Relaxed structures: Pd2Ag2Al

Films of Pd2Ag2Al with (110) faces were cut to different thicknesses. Each has the bulk's composition, and bare surfaces. Indices refer to the conventional cell of the ordered crystal (I4/mmm). The in-plane lattice was held at the bulk's, and all atoms relaxed.

Pd2Ag2Al (I4/mmm), relaxed in r2SCAN+SOC:
{"group": "I4/mmm", "cell": {"a": 2.909, "c": 18.315}, "sites": [["Ag", "4e", 0, 0, 0.1944], ["Al", "2a", 0, 0, 0], ["Pd", "4e", 0, 0, 0.4158]]}

The (110) surface of Pd2Ag2Al (I4/mmm), 4.1 Å film, relaxed in r2SCAN:
10
Lattice="4.117 0 0 -2.0585 9.149 0 0 0 15.0435" pbc="T T F"
Al 2.058 0 6.439
Pd 0 1.442 6.523
Pd 2.059 7.707 6.523
Ag 2.058 3.488 6.571
Ag 0 5.661 6.571
Pd 2.058 1.442 8.521
Ag 0 3.488 8.472
Ag 2.059 5.661 8.472
Pd 0 7.707 8.521
Al 0 0 8.605

The (110) surface of Pd2Ag2Al (I4/mmm), 4.1 Å film, relaxed in PBEsol:
10
Lattice="4.0868 0 0 -2.0434 9.0602 0 0 0 15.0435" pbc="T T F"
Al 2.043 0 6.409
Pd 0 1.442 6.542
Pd 2.043 7.618 6.542
Ag 2.043 3.465 6.578
Ag 0 5.595 6.578
Pd 2.043 1.442 8.502
Ag 0 3.465 8.466
Ag 2.043 5.595 8.466
Pd 0 7.618 8.502
Al 0 0 8.634

The (110) surface of Pd2Ag2Al (I4/mmm), 4.1 Å film, relaxed in r2SCAN+SOC:
10
Lattice="4.1145 0 0 -2.0573 9.155 0 0 0 15.0435" pbc="T T F"
Al 2.057 0 6.439
Pd 0 1.445 6.524
Pd 2.057 7.711 6.524
Ag 2.057 3.491 6.572
Ag 0 5.664 6.572
Pd 2.057 1.445 8.519
Ag 0 3.491 8.472
Ag 2.057 5.664 8.472
Pd 0 7.711 8.519
Al 0 0 8.605

The (110) surface of Pd2Ag2Al (I4/mmm), 6.1 Å film, relaxed in r2SCAN:
15
Lattice="4.117 0 0 -2.0585 9.149 0 0 0 17.0869" pbc="T T F"
Al 2.058 0 6.398
Pd 0 1.457 6.529
Ag 2.058 3.511 6.546
Ag 0 5.638 6.546
Pd 2.059 7.692 6.529
Al 0 0 8.543
Pd 2.059 1.514 8.543
Ag 0 3.523 8.543
Ag 2.058 5.626 8.543
Pd 0 7.635 8.543
Ag 2.058 3.511 10.541
Ag 0 5.638 10.541
Pd 0 1.457 10.558
Pd 2.059 7.692 10.558
Al 2.058 0 10.689

The (110) surface of Pd2Ag2Al (I4/mmm), 6.1 Å film, relaxed in PBEsol:
15
Lattice="4.0868 0 0 -2.0434 9.0602 0 0 0 17.0869" pbc="T T F"
Al 2.043 0 6.383
Pd 0 1.462 6.547
Pd 2.043 7.598 6.547
Ag 2.043 3.488 6.569
Ag 0 5.572 6.569
Al 0 0 8.543
Pd 2.043 1.509 8.543
Ag 0 3.496 8.543
Ag 2.043 5.564 8.543
Pd 0 7.551 8.543
Pd 0 1.462 10.54
Ag 2.043 3.488 10.518
Ag 0 5.572 10.518
Pd 2.043 7.598 10.54
Al 2.043 0 10.704

The (110) surface of Pd2Ag2Al (I4/mmm), 6.1 Å film, relaxed in r2SCAN+SOC:
15
Lattice="4.1145 0 0 -2.0573 9.155 0 0 0 17.0869" pbc="T T F"
Al 2.057 0 6.4
Pd 0 1.46 6.531
Ag 2.057 3.514 6.548
Ag 0 5.641 6.548
Pd 2.057 7.695 6.531
Al 0 0 8.543
Pd 2.057 1.517 8.543
Ag 0 3.526 8.543
Ag 2.057 5.629 8.543
Pd 0 7.638 8.543
Ag 2.057 3.514 10.539
Ag 0 5.641 10.539
Pd 0 1.46 10.556
Pd 2.057 7.695 10.556
Al 2.057 0 10.687

The (110) surface of Pd2Ag2Al (I4/mmm), 8.2 Å film, relaxed in r2SCAN:
20
Lattice="4.117 0 0 -2.0585 9.149 0 0 0 19.1304" pbc="T T F"
Al 2.058 0 6.406
Pd 0 1.462 6.538
Ag 2.058 3.498 6.501
Ag 0 5.651 6.501
Pd 2.059 7.687 6.538
Al 0 0 8.547
Pd 2.059 1.545 8.549
Ag 0 3.562 8.503
Ag 2.059 5.587 8.503
Pd 0 7.604 8.549
Al 2.058 0 10.584
Pd 0 1.545 10.581
Ag 2.058 3.562 10.628
Ag 0 5.587 10.628
Pd 2.058 7.604 10.581
Pd 2.058 1.462 12.592
Ag 0 3.498 12.629
Ag 2.058 5.651 12.629
Pd 0 7.687 12.592
Al 0 0 12.724

The (110) surface of Pd2Ag2Al (I4/mmm), 8.2 Å film, relaxed in PBEsol:
20
Lattice="4.0868 0 0 -2.0434 9.0602 0 0 0 19.1304" pbc="T T F"
Al 2.043 0 6.393
Ag 2.043 3.482 6.539
Ag 0 5.579 6.539
Pd 0 1.467 6.561
Pd 2.043 7.593 6.561
Ag 0 3.532 8.518
Ag 2.043 5.529 8.518
Al 0 0 8.552
Pd 2.043 1.542 8.554
Pd 0 7.518 8.554
Al 2.043 0 10.578
Pd 0 1.542 10.576
Ag 2.043 3.532 10.612
Ag 0 5.529 10.612
Pd 2.043 7.518 10.576
Pd 2.043 1.467 12.57
Ag 0 3.482 12.592
Ag 2.043 5.579 12.592
Pd 0 7.593 12.57
Al 0 0 12.737

The (110) surface of Pd2Ag2Al (I4/mmm), 8.2 Å film, relaxed in r2SCAN+SOC:
20
Lattice="4.1145 0 0 -2.0573 9.155 0 0 0 19.1304" pbc="T T F"
Al 2.057 0 6.407
Pd 0 1.464 6.538
Ag 2.057 3.502 6.505
Ag 0 5.653 6.505
Pd 2.057 7.691 6.538
Al 0 0 8.547
Pd 2.057 1.547 8.55
Ag 0 3.564 8.504
Ag 2.057 5.591 8.504
Pd 0 7.608 8.55
Al 2.057 0 10.584
Pd 0 1.547 10.581
Ag 2.057 3.564 10.627
Ag 0 5.591 10.627
Pd 2.057 7.608 10.581
Pd 2.057 1.464 12.592
Ag 0 3.502 12.626
Ag 2.057 5.653 12.626
Pd 0 7.691 12.592
Al 0 0 12.723
